Relaxed structures: AgCuCdSiS4

In AgCuCdSiS4, every Cu atom was replaced by Li, Au or Hg. Each began in the structure of AgCuCdSiS4, and the atoms and the lattice relaxed within its symmetry.

AgCuCdSiS4 (I-4), relaxed in PBEsol (Quantum ESPRESSO):
{"group": "I-4", "cell": {"a": 5.504, "c": 10.556}, "sites": [["Ag", "2a", 0, 0, 0], ["Cd", "2d", 0, 0.5, 0.75], ["Cu", "2b", 0, 0, 0.5], ["S", "8g", 0.2021, 0.2637, 0.3731], ["Si", "2c", 0, 0.5, 0.25]]}

AgCuCdSiS4 (I-4), relaxed in GAM (VASP):
{"group": "I-4", "cell": {"a": 5.64, "c": 11.077}, "sites": [["Ag", "2a", 0, 0, 0], ["Cd", "2d", 0, 0.5, 0.75], ["Cu", "2b", 0, 0, 0.5], ["S", "8g", 0.1948, 0.2697, 0.3662], ["Si", "2c", 0, 0.5, 0.25]]}

AgCuCdSiS4 (I-4), relaxed in HSE06 (VASP):
{"group": "I-4", "cell": {"a": 5.55, "c": 10.834}, "sites": [["Ag", "2a", 0, 0, 0], ["Cd", "2d", 0, 0.5, 0.75], ["Cu", "2b", 0, 0, 0.5], ["S", "8g", 0.2002, 0.267, 0.369], ["Si", "2c", 0, 0.5, 0.25]]}

AgCuCdSiS4 (I-4), relaxed in BLYP (SIESTA):
{"group": "I-4", "cell": {"a": 5.714, "c": 11.155}, "sites": [["Ag", "2a", 0, 0, 0], ["Cd", "2d", 0, 0.5, 0.75], ["Cu", "2b", 0, 0, 0.5], ["S", "8g", 0.2005, 0.265, 0.3699], ["Si", "2c", 0, 0.5, 0.25]]}

AgLiCdSiS4 (I-4), relaxed in PBEsol (Quantum ESPRESSO):
{"group": "I-4", "cell": {"a": 5.461, "c": 11.146}, "sites": [["Ag", "2a", 0, 0, 0], ["Cd", "2d", 0, 0.5, 0.75], ["Li", "2b", 0, 0, 0.5], ["S", "8g", 0.2092, 0.2722, 0.3678], ["Si", "2c", 0, 0.5, 0.25]]}

AgLiCdSiS4 (I-4), relaxed in GAM (VASP):
{"group": "I-4", "cell": {"a": 5.602, "c": 11.497}, "sites": [["Ag", "2a", 0, 0, 0], ["Cd", "2d", 0, 0.5, 0.75], ["Li", "2b", 0, 0, 0.5], ["S", "8g", 0.1994, 0.2749, 0.3628], ["Si", "2c", 0, 0.5, 0.25]]}

AgLiCdSiS4 (I-4), relaxed in r2SCAN0 (VASP):
{"group": "I-4", "cell": {"a": 5.497, "c": 11.223}, "sites": [["Ag", "2a", 0, 0, 0], ["Cd", "2d", 0, 0.5, 0.75], ["Li", "2b", 0, 0, 0.5], ["S", "8g", 0.2047, 0.2723, 0.3653], ["Si", "2c", 0, 0.5, 0.25]]}

AgLiCdSiS4 (I-4), relaxed in HSE06 (VASP):
{"group": "I-4", "cell": {"a": 5.514, "c": 11.292}, "sites": [["Ag", "2a", 0, 0, 0], ["Cd", "2d", 0, 0.5, 0.75], ["Li", "2b", 0, 0, 0.5], ["S", "8g", 0.205, 0.2727, 0.3653], ["Si", "2c", 0, 0.5, 0.25]]}

AgLiCdSiS4 (I-4), relaxed in BLYP (SIESTA):
{"group": "I-4", "cell": {"a": 5.675, "c": 11.598}, "sites": [["Ag", "2a", 0, 0, 0], ["Cd", "2d", 0, 0.5, 0.75], ["Li", "2b", 0, 0, 0.5], ["S", "8g", 0.2051, 0.2712, 0.366], ["Si", "2c", 0, 0.5, 0.25]]}

AgAuCdSiS4 (I-4), unstable to distortion according to a learned potential, relaxed in PBEsol (Quantum ESPRESSO):
{"group": "I-4", "cell": {"a": 5.54, "c": 11.163}, "sites": [["Ag", "2a", 0, 0, 0], ["Au", "2b", 0, 0, 0.5], ["Cd", "2d", 0, 0.5, 0.75], ["S", "8g", 0.2176, 0.2789, 0.3655], ["Si", "2c", 0, 0.5, 0.25]]}

AgAuCdSiS4 (I-4), unstable to distortion according to a learned potential, relaxed in GAM (VASP):
{"group": "I-4", "cell": {"a": 5.662, "c": 11.794}, "sites": [["Ag", "2a", 0, 0, 0], ["Au", "2b", 0, 0, 0.5], ["Cd", "2d", 0, 0.5, 0.75], ["S", "8g", 0.2099, 0.2841, 0.3586], ["Si", "2c", 0, 0.5, 0.25]]}

AgAuCdSiS4 (I-4), unstable to distortion according to a learned potential, relaxed in r2SCAN0 (VASP):
{"group": "I-4", "cell": {"a": 5.551, "c": 11.378}, "sites": [["Ag", "2a", 0, 0, 0], ["Au", "2b", 0, 0, 0.5], ["Cd", "2d", 0, 0.5, 0.75], ["S", "8g", 0.214, 0.28, 0.3619], ["Si", "2c", 0, 0.5, 0.25]]}

AgAuCdSiS4 (I-4), unstable to distortion according to a learned potential, relaxed in BLYP (SIESTA):
{"group": "I-4", "cell": {"a": 5.736, "c": 11.931}, "sites": [["Ag", "2a", 0, 0, 0], ["Au", "2b", 0, 0, 0.5], ["Cd", "2d", 0, 0.5, 0.75], ["S", "8g", 0.2171, 0.2811, 0.3615], ["Si", "2c", 0, 0.5, 0.25]]}

AgHgCdSiS4 (I-4), unstable to distortion according to a learned potential, relaxed in PBEsol (Quantum ESPRESSO):
{"group": "I-4", "cell": {"a": 5.512, "c": 12.193}, "sites": [["Ag", "2a", 0, 0, 0], ["Cd", "2d", 0, 0.5, 0.75], ["Hg", "2b", 0, 0, 0.5], ["S", "8g", 0.2018, 0.735, 0.1424], ["Si", "2c", 0, 0.5, 0.25]]}

AgHgCdSiS4 (I-4), unstable to distortion according to a learned potential, relaxed in GAM (VASP):
{"group": "I-4", "cell": {"a": 5.67, "c": 12.902}, "sites": [["Ag", "2a", 0, 0, 0], ["Cd", "2d", 0, 0.5, 0.75], ["Hg", "2b", 0, 0, 0.5], ["S", "8g", 0.1942, 0.7289, 0.1504], ["Si", "2c", 0, 0.5, 0.25]]}

AgHgCdSiS4 (I-4), unstable to distortion according to a learned potential, relaxed in BLYP (SIESTA):
{"group": "I-4", "cell": {"a": 5.747, "c": 12.845}, "sites": [["Ag", "2a", 0, 0, 0], ["Cd", "2d", 0, 0.5, 0.75], ["Hg", "2b", 0, 0, 0.5], ["S", "8g", 0.2028, 0.7311, 0.1451], ["Si", "2c", 0, 0.5, 0.25]]}
